K3LiFe2F9 (P4/mmm)

The starting structure is that of K3MgCu2F9 (P4/mmm), with Cu replaced by Fe, and Mg replaced by Li.

VASP relaxed the atoms and the lattice in PBE+U, with PBE PAW potentials (Li_sv, F, K_sv, Fe_pv), a 520 eV cutoff, Gaussian smearing of 0.05 eV, U = 5.3 eV on Fe d and 6×6×2 k-points along the computed cell's own vectors. r2SCAN was run once at that geometry, with no U, from the same starting spins. The spins are collinear and spin–orbit coupling is left out, so no moment has an orbital part. An atom's moment is the part within a sphere round it, so the atoms' moments needn't add up to the cell's. In a test, such moments on V to Ni lay typically 0.2 to 0.4 μB from measured ordered moments. In a test, a search of spin orders like the one below ended with antiparallel spins for three in four known antiferromagnets, and with parallel ones for seven in eight ferromagnets.

Computing times, on virtual CPUs of a shared Intel Xeon server
Method | k-points | Work | Runs | Total CPU time
PBE+U (VASP) | 6×6×2 | 1 cell of 15 atoms, relaxed | 7 | 2.4 h
r2SCAN (VASP) | 6×6×2 | 1 cell of 15 atoms, fixed geometry | 1 | 41 min
A total includes any relaxation, mostly from another method's geometry, and further runs for band edges, spin states, other properties or references, whose cells and meshes can differ.

A machine-learned potential finds that the relaxed structure, once disturbed, distorts and gains about 7 meV per atom or more. In a metal, r2SCAN tends to overstate moments. The PBE+U formation energy is against the pure elements, each relaxed by the same method but with no U on Fe. It includes the fitted corrections of Wang et al. (2021) that the Materials Project uses: −0.462 eV for each F and −2.256 eV for each Fe. In a test on known compounds, such values lay typically 0.05 eV per atom from measured enthalpies, and over 0.18 in one case of ten. It doesn't show whether the crystal is stable against other compounds.

The crystal is tetragonal (P4/mmm). Its 15-atom cell in extended XYZ format, in Å:
15
Lattice="4.0675 0 0 0 4.0675 0 0 0 13.203" pbc="T T T"
Li 2.034 2.034 0
F 2.034 0 0
F 2.034 0 4.674
F 2.034 0 8.529
F 2.034 2.034 10.615
F 2.034 2.034 2.588
F 2.034 2.034 6.602
F 0 2.034 0
F 0 2.034 4.674
F 0 2.034 8.529
K 0 0 11.482
K 0 0 1.721
K 0 0 6.602
Fe 2.034 2.034 4.489
Fe 2.034 2.034 8.714

Spin moments in μB, in the same order of atoms:
PBE+U: 0.00 0.00 0.08 −0.08 −0.08 0.08 0.00 0.00 0.08 −0.08 0.00 0.00 0.00 4.15 −4.15
r2SCAN: 0.00 0.00 0.10 −0.10 −0.12 0.12 0.00 0.00 0.10 −0.10 0.00 0.00 0.00 4.04 −4.03

Net spin moment of the 15-atom cell: PBE+U gives 0.00 μB, r2SCAN gives 0.00 μB
Formation energy: PBE+U gives −2.861 eV/atom
Volume: PBE+U gives 14.56 Å³ per atom

In PBE+U the state given has antiparallel spins that cancel, and no gap or one of under 0.1 eV. Its spins started with sizes of 5 μB on Fe. The crystal was first relaxed from a start with parallel spins, and one other pattern of signs was then tried at that geometry. That lay 6 meV per atom of Fe below the first state, so it was relaxed in its turn and is the one given. The first had parallel spins, with a net moment of 9.00 μB for this cell. So small a difference leaves the true order open. The relaxation kept the symmetry of the atoms and their starting spins. Any distortions of under 0.02 Å were then averaged out.